Ru3PdAl4 (Im-3m)

Ru3PdAl4 was derived from PdAl (Pm-3m) by replacing 75% of the Pd by Ru in an ordered pattern.

VASP relaxed the cell in r2SCAN, with PBE PAW potentials (Al, Ru_pv, Pd), a 450 eV cutoff, Gaussian smearing of 0.1 eV. A copy was also relaxed with PBEsol (VASP).

Computing times, on virtual CPUs of a shared Intel Xeon server
Method | k-points | One run
r2SCAN (VASP) | 9×9×9 | 1.8 min on 1 CPU
PBEsol (VASP) | 9×9×9 | 44 s on 1 CPU
LAK (VASP) | 9×9×9 | 2.1 min on 1 CPU
RPA@r2SCAN (VASP) | n/a | 78 min on 16 CPUs
One run is the wall time to compute the 8-atom cell from scratch, at fixed geometry with those k-points, plus any analysis of its bands, orbitals and charges, which differs between methods. The RPA's time for a cell covers about twenty starts of its program, on the primitive cell and several k-meshes, which count as one run.

The thermal expansion is from quasi-harmonic theory to first order, for the perfect crystal. Against 74 measured crystals, r2SCAN's mean coefficient was typically 10% off, and one time in ten 30% or more. PBEsol's was no worse, at 9% and 21%. The phonons were computed in supercells, with k-meshes of their own and a smearing of 0.3 eV. The learned potential's expansion is only a rough guide: typically 10% off PBEsol's, and at times a third or more. A metal's electrons add a small part, which the learned potential leaves out. The heat capacity is that of harmonic phonons and any free electrons at the static lattice, with the work of expansion. Against 65 measured crystals, the heat capacity in r2SCAN or PBEsol was typically 1.5% off, and one time in ten 5% or more.

data_Ru3PdAl4
_symmetry_space_group_name_H-M 'Im-3m'
_symmetry_Int_Tables_number 229
_cell_length_a 5.982
_cell_length_b 5.982
_cell_length_c 5.982
_cell_angle_alpha 90
_cell_angle_beta 90
_cell_angle_gamma 90
loop_
_atom_site_label
_atom_site_fract_x
_atom_site_fract_y
_atom_site_fract_z
Al1 0.25 0.25 0.25
Ru1 0 0 0.5
Pd1 0 0 0

Property | r2SCAN | PBEsol
Formation energy (eV/atom) | −0.831 | −0.752
Volume per atom (Å³) | 13.38 | 13.29
Mean linear thermal expansion coefficient at 300 K (10⁻⁶/K) | 8.02 | 8.35
Heat capacity at constant pressure at 300 K (J/(K·mol of atoms)) | 22.7 | 22.9

It has no band gap in r2SCAN, and the states at the Fermi level are mainly Ru d.

At 0 K, r2SCAN finds no imaginary vibration at the zone centre. Its r2SCAN energy of mixing from PdAl and RuAl in the Pm-3m structure is −61 meV/atom. The RPA's numerical error is about 5 meV per atom in a crystal with a clear gap and 15 in one without, or at times three times that, so it doesn't resolve smaller differences. In RPA@r2SCAN (VASP), at the r2SCAN geometry, this crystal's formation energy from the elements is −0.765 eV/atom, and its energy of mixing from PdAl and RuAl in the Pm-3m structure is −48.9 meV/atom.